Computed properties of SnCoO2 (R-3m)

The starting structure is that of PtCoO2 (R-3m), with Pt replaced by Sn.

VASP relaxed the cell in PBEsol, with PBE PAW potentials (O, Co, Sn_d), a 520 eV cutoff, Gaussian smearing of 0.1 eV. That geometry also served for r2SCAN+rVV10 (VASP) and PBE (GPAW). A copy was also relaxed with the machine-learned potential SevenNet-l3i5.

Computing times, on virtual CPUs of a shared server
Method | k-points | One run
PBEsol (VASP) | 15×15×15 | not given
PBE (GPAW) | 15×15×15 | 17 min on 2 CPUs
r2SCAN+rVV10 (VASP) | 15×15×15 | not given
SevenNet-l3i5 | n/a | under 1 s on 1 CPU
One run is the wall time to compute the 4-atom cell from scratch, at fixed geometry with those k-points, plus any analysis of its bands, orbitals and charges, which differs between methods.

The density of states is a broadened average over interpolated bands, and can be 20% or more from the value at the Fermi level itself. The properties listed below are for a state with no moment on Co. The Fermi velocity is from interpolated bands, which at times puts it 10 to 20% too low.

Property | Method and value
Formation energy (eV/atom) | PBEsol gives −0.974
Volume per atom (Å³) | PBEsol gives 12.09, SevenNet-l3i5 gives 12.33
Bulk modulus (GPa) | SevenNet-l3i5 gives 245
Density of states at E_F (states/eV per atom) | PBEsol gives 0.23, r2SCAN+rVV10 gives 0.15, PBE gives 0.20
Mean Fermi velocity (10⁵ m/s) | PBEsol gives 6.6, PBE gives 7.4

It has no band gap in PBEsol. In Quantum ESPRESSO, PBEsol gives a mean Fermi velocity of 7.3 × 10⁵ m/s.

At 0 K, SevenNet-l3i5 finds it unstable, with imaginary vibration at the zone centre (down to 130i cm⁻¹).

The crystal is trigonal (R-3m). Its primitive cell in extended XYZ format, in Å:
4
Lattice="-2.9698 0 0 -1.4849 -2.572 0 1.4849 0.8573 6.3328" pbc="T T T"
O -2.97 -1.715 4.071
O 0 0 2.262
Co -1.485 -0.857 3.166
Sn 0 0 0